Relaxed structures: KHS

In KHS, a fraction x of the K atoms was replaced by Na. Every composition used one cell of 12 atoms with 4 of these sites, and the atoms and the lattice relaxed.

NaHS (Pmc21), relaxed in LDA (GPAW):
{"group": "Pmc2_1", "cell": {"a": 7.265, "b": 4.051, "c": 8.04}, "sites": [["H", "2a", 0, 0.0127, 0.9361], ["H", "2b", 0.5, 0.0766, 0.9936], ["Na", "4c", 0.2505, 0.4941, 0.2488], ["S", "2a", 0, 0.0054, 0.7664], ["S", "2b", 0.5, 0.4128, 0.9989]]}
